Relaxed structures: Cu2AlTeSe2

Films of Cu2AlTeSe2 were cut with (100) or (110) faces. Each has the bulk's composition, and bare surfaces. Indices refer to the conventional cell of the ordered crystal (Cmc21). The in-plane lattice was held at the bulk's, and all atoms relaxed.

Cu2AlTeSe2 (Cmc21), relaxed in PBEsol:
{"group": "Cmc2_1", "cell": {"a": 11.82, "b": 6.848, "c": 6.648}, "sites": [["Al", "4a", 0, 0.3076, 0.0413], ["Cu", "8b", 0.1772, 0.1575, 0.4996], ["Se", "8b", 0.1742, 0.1581, 0.1457], ["Te", "4a", 0, 0.3198, 0.6423]]}

Cu2AlTeSe2 (Cmc21), relaxed in r2SCAN+D3(BJ):
{"group": "Cmc2_1", "cell": {"a": 11.841, "b": 6.854, "c": 6.665}, "sites": [["Al", "4a", 0, 0.3088, 0.0402], ["Cu", "8b", 0.1772, 0.1573, 0.4997], ["Se", "8b", 0.1723, 0.1601, 0.1451], ["Te", "4a", 0, 0.3218, 0.6444]]}

The (100) surface of Cu2AlTeSe2 (Cmc21), 11.8 Å film, relaxed in r2SCAN:
24
Lattice="6.6958 0 0 0 6.9036 0 0 0 23.0984" pbc="T T F"
Se 1.041 2.155 6.427
Se 4.389 4.749 6.427
Cu 3.201 2.848 6.963
Cu 6.549 4.055 6.963
Al 0.303 1.322 8.506
Al 3.651 5.582 8.506
Te 4.334 1.24 8.584
Te 0.986 5.664 8.584
Se 0.974 2.311 10.602
Se 4.322 4.592 10.602
Cu 3.365 2.388 10.691
Cu 0.017 4.515 10.691
Cu 0.017 1.063 12.408
Cu 3.365 5.84 12.408
Se 4.322 1.141 12.497
Se 0.974 5.763 12.497
Te 0.986 2.212 14.514
Te 4.334 4.692 14.514
Al 3.651 2.13 14.592
Al 0.303 4.773 14.592
Cu 6.549 0.603 16.135
Cu 3.201 6.3 16.135
Se 4.389 1.297 16.671
Se 1.041 5.607 16.671

The (100) surface of Cu2AlTeSe2 (Cmc21), 11.8 Å film, relaxed in PBEsol:
24
Lattice="6.6479 0 0 0 6.848 0 0 0 23.0984" pbc="T T F"
Se 1.047 2.131 6.437
Se 4.371 4.717 6.437
Cu 3.165 2.859 7.022
Cu 6.489 3.989 7.022
Al 0.305 1.334 8.533
Al 3.629 5.514 8.533
Te 4.29 1.239 8.609
Te 0.966 5.609 8.609
Se 0.977 2.31 10.642
Se 4.301 4.538 10.642
Cu 3.339 2.366 10.691
Cu 0.015 4.482 10.691
Cu 0.015 1.058 12.408
Cu 3.339 5.79 12.408
Se 4.301 1.114 12.457
Se 0.977 5.734 12.457
Te 0.966 2.185 14.489
Te 4.29 4.663 14.489
Al 3.629 2.09 14.565
Al 0.305 4.758 14.565
Cu 6.489 0.565 16.076
Cu 3.165 6.283 16.076
Se 4.371 1.293 16.661
Se 1.047 5.555 16.661

The (110) surface of Cu2AlTeSe2 (Cmc21), 11.9 Å film, relaxed in r2SCAN:
24
Lattice="6.8864 0 0 0 6.6958 0 0 0 22.8919" pbc="T T F"
Se 4.597 4.303 6.141
Te 2.438 0.884 6.462
Cu 4.566 6.363 7.166
Al 2.838 3.289 7.294
Cu 5.606 3.541 8.159
Se 1.056 4.362 8.447
Cu 1.163 0.088 8.513
Se 5.819 1.103 8.48
Al 4.507 0.35 10.345
Cu 2.143 3.419 10.371
Te 4.567 4.4 10.372
Se 2.217 1.031 10.477
Se 1.28 4.379 12.415
Cu 1.354 0.071 12.521
Te 5.816 1.052 12.52
Al 5.876 3.698 12.547
Se 2.441 1.014 14.444
Cu 2.334 3.436 14.379
Se 4.564 4.451 14.412
Cu 4.777 0.193 14.733
Al 0.659 6.637 15.598
Cu 5.818 3.015 15.725
Te 1.059 4.232 16.43
Se 5.787 0.955 16.751

The (110) surface of Cu2AlTeSe2 (Cmc21), 11.9 Å film, relaxed in PBEsol:
24
Lattice="6.8302 0 0 0 6.6479 0 0 0 22.8919" pbc="T T F"
Se 4.497 4.261 6.168
Te 2.498 0.852 6.618
Cu 4.572 6.231 7.317
Al 2.89 3.234 7.558
Cu 5.528 3.544 8.17
Se 5.798 1.129 8.51
Se 0.979 4.352 8.484
Cu 1.138 0.077 8.58
Al 4.434 0.371 10.338
Cu 2.139 3.416 10.329
Te 4.523 4.377 10.375
Se 2.149 1.053 10.515
Se 1.319 4.377 12.377
Te 5.776 1.053 12.517
Cu 1.329 0.092 12.563
Al 5.865 3.695 12.554
Cu 2.33 3.401 14.312
Se 2.489 1.028 14.408
Se 4.501 4.453 14.381
Cu 4.771 0.22 14.722
Al 0.579 6.558 15.334
Cu 5.726 2.907 15.574
Te 0.97 4.176 16.274
Se 5.801 0.937 16.723

The (110) surface of Cu2AlTeSe2 (Cmc21), 11.9 Å film, relaxed in r2SCAN+D3(BJ):
24
Lattice="6.8401 0 0 0 6.6655 0 0 0 22.8919" pbc="T T F"
Se 4.57 4.281 6.136
Te 2.425 0.871 6.485
Cu 4.546 6.318 7.198
Al 2.836 3.268 7.328
Cu 5.555 3.536 8.165
Cu 1.15 0.086 8.533
Se 5.78 1.109 8.499
Se 1.043 4.343 8.457
Al 4.471 0.353 10.353
Cu 2.128 3.405 10.369
Te 4.536 4.384 10.375
Se 2.192 1.03 10.487
Se 1.282 4.363 12.405
Cu 1.345 0.072 12.523
Te 5.778 1.052 12.517
Al 5.842 3.686 12.538
Se 2.43 1.01 14.435
Cu 2.323 3.418 14.359
Se 4.534 4.442 14.393
Cu 4.759 0.203 14.727
Al 0.637 6.6 15.563
Cu 5.767 2.985 15.694
Te 1.048 4.204 16.406
Se 5.744 0.948 16.756
